Relaxed structures: Sc2PbZrO6

One point defect at a time was put into Sc2PbZrO6: Zr vacancy; Pb vacancy. The perfect cell has 40 atoms. Its lattice was held, and the atoms relaxed.

Sc2PbZrO6 (Pmn21), relaxed in HSE06:
{"group": "Pmn2_1", "cell": {"a": 7.904, "b": 5.776, "c": 5.462}, "sites": [["O", "2a", 0, 0.3212, 0.5875], ["O", "2a", 0, 0.7643, 0.8243], ["O", "4b", 0.1791, 0.9223, 0.3352], ["O", "4b", 0.181, 0.4887, 0.232], ["Pb", "2a", 0, 0.2309, 0.0029], ["Sc", "4b", 0.2496, 0.7618, 0.9956], ["Zr", "2a", 0, 0.6782, 0.4595]]}

Sc2PbZrO6 (Pmn21), relaxed in PBEsol:
{"group": "Pmn2_1", "cell": {"a": 7.857, "b": 5.765, "c": 5.444}, "sites": [["O", "2a", 0, 0.3189, 0.5865], ["O", "2a", 0, 0.7649, 0.8258], ["O", "4b", 0.1793, 0.9221, 0.3352], ["O", "4b", 0.1825, 0.4878, 0.2317], ["Pb", "2a", 0, 0.2257, 0.0038], ["Sc", "4b", 0.2489, 0.7622, 0.9951], ["Zr", "2a", 0, 0.676, 0.46]]}

Sc2PbZrO6 (Pmn21), relaxed in r2SCAN:
{"group": "Pmn2_1", "cell": {"a": 7.906, "b": 5.79, "c": 5.469}, "sites": [["O", "2a", 0, 0.3197, 0.5871], ["O", "2a", 0, 0.7644, 0.8255], ["O", "4b", 0.1794, 0.922, 0.3358], ["O", "4b", 0.1821, 0.4876, 0.231], ["Pb", "2a", 0, 0.2287, 0.0031], ["Sc", "4b", 0.2493, 0.762, 0.9953], ["Zr", "2a", 0, 0.6772, 0.4602]]}

Sc2PbZrO6 (Pmn21), relaxed in r2SCAN+SOC:
{"group": "Pmn2_1", "cell": {"a": 7.906, "b": 5.794, "c": 5.463}, "sites": [["O", "2a", 0, 0.3194, 0.5876], ["O", "2a", 0, 0.7632, 0.8257], ["O", "4b", 0.1794, 0.921, 0.3365], ["O", "4b", 0.182, 0.4872, 0.2301], ["Pb", "2a", 0, 0.2307, 0.0029], ["Sc", "4b", 0.2491, 0.763, 0.9951], ["Zr", "2a", 0, 0.6769, 0.4603]]}

A neutral Zr vacancy in Sc2PbZrO6 (Pmn21), 40-atom cell, relaxed in HSE06:
39
Lattice="0 5.7758 5.4616 0 -5.7758 5.4616 7.9042 0 5.4616" pbc="T T T"
O 0 -1.863 2.124
Sc 2.05 -1.394 2.792
O 1.383 0.023 4.118
O 1.299 -2.758 4.275
O 1.534 3.39 4.539
O 3.91 1.878 4.947
Pb 0 -1.208 5.199
Sc 1.943 1.385 5.513
Sc 5.905 1.392 5.459
Zr 4.066 -1.843 5.65
Pb 0 4.44 5.552
O 0 -5.019 5.734
O 5.477 -0.451 6.412
O 0 1.339 6.412
O 2.733 -0.366 6.464
O 2.54 -2.914 6.829
O 5.364 2.862 6.829
O 5.359 -3.024 7.055
O 2.545 2.752 7.055
O 0 -1.504 7.244
Pb 3.953 -4.511 8.118
Sc 1.951 -1.42 8.108
Pb 3.951 1.265 8.118
Sc 5.854 -1.394 8.254
Zr 0 1.763 8.414
O 1.547 0.525 8.94
O 3.94 -1.374 9.121
O 3.964 4.402 9.121
O 6.522 0.023 9.579
O 6.605 -2.758 9.736
O 6.37 3.39 10.001
O 3.994 1.878 10.409
Sc 1.999 1.392 10.92
Sc 5.961 1.385 10.975
Zr 3.838 -1.843 11.111
O 2.427 -0.451 11.874
O 5.172 -0.366 11.926
Sc 5.953 -1.42 13.57
O 6.358 0.525 14.402

A neutral Zr vacancy in Sc2PbZrO6 (Pmn21), 40-atom cell, relaxed in PBEsol:
39
Lattice="0 5.7647 5.4437 0 -5.7647 5.4437 7.8571 0 5.4437" pbc="T T T"
O 0 -1.874 2.143
Sc 2.037 -1.392 2.785
O 1.388 0.059 4.068
O 1.307 -2.747 4.267
O 1.564 3.369 4.528
O 3.883 1.866 4.921
Pb 0 -1.175 5.211
Sc 5.864 1.399 5.443
Sc 1.929 1.383 5.496
Pb 0 4.453 5.535
Zr 4.056 -1.848 5.625
O 0 -4.949 5.694
O 5.469 -0.454 6.384
O 2.719 -0.37 6.43
O 0 1.313 6.388
O 2.531 -2.909 6.806
O 5.326 2.856 6.806
O 5.335 -3.028 7.039
O 2.522 2.737 7.039
O 0 -1.511 7.286
Pb 3.92 -4.535 8.092
Sc 1.947 -1.425 8.091
Pb 3.937 1.23 8.092
Sc 5.82 -1.392 8.229
Zr 0 1.762 8.4
O 1.561 0.526 8.911
O 3.912 -1.367 9.078
O 3.945 4.398 9.078
O 6.469 0.059 9.511
O 6.551 -2.747 9.71
O 6.293 3.369 9.971
O 3.974 1.866 10.365
Sc 1.993 1.399 10.886
Sc 5.928 1.383 10.939
Zr 3.802 -1.848 11.068
O 2.388 -0.454 11.828
O 5.139 -0.37 11.873
Sc 5.91 -1.425 13.534
O 6.296 0.526 14.355

A neutral Zr vacancy in Sc2PbZrO6 (Pmn21), 40-atom cell, relaxed in r2SCAN:
39
Lattice="0 5.7902 5.4689 0 -5.7902 5.4689 7.9058 0 5.4689" pbc="T T T"
O 0 -1.871 2.137
Sc 2.048 -1.395 2.793
O 1.389 0.046 4.097
O 1.311 -2.757 4.286
O 1.551 3.386 4.544
O 3.912 1.877 4.949
Pb 0 -1.19 5.221
Sc 1.942 1.39 5.515
Sc 5.907 1.402 5.474
Pb 0 4.469 5.555
Zr 4.069 -1.85 5.651
O 0 -4.994 5.752
O 5.489 -0.457 6.41
O 0 1.324 6.416
O 2.725 -0.372 6.461
O 2.543 -2.925 6.846
O 5.363 2.865 6.846
O 5.368 -3.041 7.073
O 2.537 2.749 7.073
O 0 -1.515 7.289
Pb 3.952 -4.534 8.132
Sc 1.951 -1.43 8.124
Pb 3.954 1.256 8.132
Sc 5.857 -1.395 8.262
Zr 0 1.77 8.427
O 1.55 0.523 8.959
O 3.939 -1.376 9.124
O 3.966 4.414 9.124
O 6.517 0.046 9.566
O 6.595 -2.757 9.755
O 6.354 3.386 10.013
O 3.994 1.877 10.418
Sc 1.998 1.402 10.942
Sc 5.964 1.39 10.984
Zr 3.837 -1.85 11.119
O 2.417 -0.457 11.879
O 5.18 -0.372 11.93
Sc 5.955 -1.43 13.593
O 6.356 0.523 14.428

A neutral Zr vacancy in Sc2PbZrO6 (Pmn21), 40-atom cell, relaxed in r2SCAN+SOC:
39
Lattice="0 5.7938 5.4629 0 -5.7938 5.4629 7.9056 0 5.4629" pbc="T T T"
O 0 -1.87 2.132
Sc 2.05 -1.389 2.79
O 1.384 0.041 4.097
O 1.311 -2.76 4.282
O 1.55 3.388 4.54
O 3.912 1.878 4.943
Pb 0 -1.199 5.215
Sc 1.94 1.388 5.509
Sc 5.908 1.399 5.469
Pb 0 4.467 5.547
Zr 4.067 -1.851 5.643
O 0 -5.006 5.75
O 5.488 -0.463 6.399
O 0 1.332 6.408
O 2.726 -0.372 6.452
O 2.541 -2.926 6.839
O 5.364 2.868 6.839
O 5.366 -3.047 7.07
O 2.539 2.747 7.07
O 0 -1.512 7.279
Pb 3.952 -4.524 8.123
Sc 1.953 -1.425 8.116
Pb 3.954 1.27 8.123
Sc 5.856 -1.389 8.253
Zr 0 1.775 8.417
O 1.549 0.525 8.95
O 3.939 -1.382 9.113
O 3.966 4.411 9.113
O 6.522 0.041 9.56
O 6.594 -2.76 9.745
O 6.355 3.388 10.003
O 3.993 1.878 10.406
Sc 1.998 1.399 10.932
Sc 5.965 1.388 10.972
Zr 3.838 -1.851 11.106
O 2.417 -0.463 11.862
O 5.18 -0.372 11.915
Sc 5.953 -1.425 13.579
O 6.357 0.525 14.413

A neutral Pb vacancy in Sc2PbZrO6 (Pmn21), 40-atom cell, relaxed in HSE06:
39
Lattice="0 5.7758 5.4616 0 -5.7758 5.4616 7.9042 0 5.4616" pbc="T T T"
O 0 -1.979 2.217
Sc 1.901 -1.374 2.619
Zr 0 1.831 2.998
O 1.273 0.25 3.839
O 1.434 2.849 4.03
O 1.352 -2.641 4.386
O 3.981 1.877 4.989
Pb 0 -1.187 5.346
Sc 1.92 -4.432 5.536
Sc 5.984 1.344 5.536
Sc 1.986 1.427 5.482
Zr 3.874 -1.833 5.664
O 2.445 -0.449 6.339
O 5.278 -0.426 6.382
O 0 1.115 6.377
O 0 -4.49 6.505
O 2.531 -2.947 6.943
O 5.373 2.829 6.943
O 5.386 -2.994 6.966
O 2.518 2.782 6.966
O 0 -1.742 7.441
Sc 6.003 -1.374 8.081
Pb 3.962 -4.428 8.186
Pb 3.942 1.348 8.186
Sc 1.966 -1.376 8.252
Zr 0 1.851 8.368
O 3.943 -1.36 9.14
O 1.467 0.592 9.056
O 3.961 4.416 9.14
O 6.632 0.25 9.301
O 6.471 2.849 9.491
O 6.552 -2.641 9.847
O 3.923 1.877 10.45
Sc 5.918 1.427 10.944
Zr 4.031 -1.833 11.126
O 2.626 -0.426 11.844
O 5.459 -0.449 11.801
Sc 5.939 -1.376 13.713
O 6.437 0.592 14.518

A neutral Pb vacancy in Sc2PbZrO6 (Pmn21), 40-atom cell, relaxed in PBEsol:
39
Lattice="0 5.7647 5.4437 0 -5.7647 5.4437 7.8571 0 5.4437" pbc="T T T"
O 0 -1.945 2.209
Sc 1.897 -1.356 2.616
Zr 0 1.872 2.96
O 1.303 0.319 3.753
O 1.428 2.886 4.065
O 1.372 -2.665 4.345
O 3.954 1.852 4.971
Pb 0 -1.195 5.378
Sc 5.952 1.316 5.515
Sc 1.954 1.435 5.457
Zr 3.833 -1.856 5.645
O 2.375 -0.473 6.3
O 0 -4.476 6.444
O 5.212 -0.427 6.356
O 0 1.163 6.37
O 2.489 -2.967 6.934
O 5.344 -2.981 6.935
O 2.513 2.784 6.935
O 5.368 2.797 6.934
O 0 -1.778 7.51
Sc 5.96 -1.356 8.06
Pb 3.936 -4.455 8.156
Pb 3.921 1.31 8.156
Sc 1.96 -1.371 8.262
Sc 5.897 4.393 8.262
Zr 0 1.875 8.356
O 1.467 0.578 9.023
O 3.935 -1.353 9.102
O 3.922 4.411 9.102
O 6.554 0.319 9.196
O 6.429 2.886 9.509
O 6.485 -2.665 9.788
O 3.903 1.852 10.415
Sc 5.903 1.435 10.901
Sc 1.905 1.316 10.959
Zr 4.024 -1.856 11.089
O 5.482 -0.473 11.744
O 2.645 -0.427 11.8
O 6.39 0.578 14.467

A neutral Pb vacancy in Sc2PbZrO6 (Pmn21), 40-atom cell, relaxed in r2SCAN:
39
Lattice="0 5.7902 5.4689 0 -5.7902 5.4689 7.9058 0 5.4689" pbc="T T T"
O 0 -1.965 2.215
Sc 1.905 -1.366 2.622
Zr 0 1.866 2.987
O 1.299 0.298 3.792
O 1.435 2.888 4.072
O 1.369 -2.659 4.381
O 3.981 1.87 4.994
Pb 0 -1.201 5.391
Sc 1.917 -4.461 5.542
Sc 5.989 1.33 5.542
Sc 1.976 1.438 5.484
Zr 3.86 -1.852 5.667
O 2.407 -0.468 6.331
O 5.26 -0.433 6.38
O 0 1.14 6.388
O 0 -4.497 6.489
O 2.514 -2.973 6.967
O 5.388 -3.006 6.98
O 2.518 2.784 6.98
O 5.391 2.817 6.967
O 0 -1.771 7.511
Sc 6.001 -1.366 8.091
Pb 3.961 -4.453 8.197
Pb 3.944 1.337 8.197
Sc 1.968 -1.378 8.289
Sc 5.938 4.412 8.289
Zr 0 1.871 8.381
O 3.954 -1.364 9.145
O 1.469 0.586 9.067
O 3.951 4.426 9.145
O 6.607 0.298 9.26
O 6.471 2.888 9.541
O 6.537 -2.659 9.849
O 3.924 1.87 10.463
Sc 5.93 1.438 10.953
Zr 4.046 -1.852 11.136
O 5.499 -0.468 11.8
O 2.646 -0.433 11.849
O 6.437 0.586 14.536

A neutral Pb vacancy in Sc2PbZrO6 (Pmn21), 40-atom cell, relaxed in r2SCAN+SOC:
39
Lattice="0 5.7938 5.4629 0 -5.7938 5.4629 7.9056 0 5.4629" pbc="T T T"
O 0 -1.961 2.215
Sc 1.907 -1.362 2.62
Zr 0 1.868 2.987
O 1.295 0.295 3.794
O 1.435 2.889 4.068
O 1.37 -2.658 4.38
O 3.982 1.871 4.987
Pb 0 -1.207 5.379
Sc 1.915 -4.467 5.536
Sc 5.99 1.327 5.536
Sc 1.975 1.435 5.48
Zr 3.858 -1.853 5.658
O 2.409 -0.47 6.323
O 5.266 -0.443 6.361
O 0 1.147 6.382
O 0 -4.501 6.484
O 2.515 -2.975 6.961
O 5.389 -3.014 6.981
O 2.516 2.78 6.981
O 5.39 2.819 6.961
O 0 -1.765 7.495
Sc 5.999 -1.362 8.083
Pb 3.959 -4.442 8.188
Pb 3.947 1.352 8.188
Sc 1.97 -1.373 8.281
Sc 5.935 4.421 8.281
Zr 0 1.876 8.369
O 3.956 -1.373 9.131
O 1.465 0.587 9.059
O 3.949 4.421 9.131
O 6.611 0.295 9.257
O 6.47 2.889 9.531
O 6.536 -2.658 9.842
O 3.924 1.871 10.45
Sc 5.93 1.435 10.943
Zr 4.047 -1.853 11.121
O 5.497 -0.47 11.786
O 2.639 -0.443 11.824
O 6.44 0.587 14.521
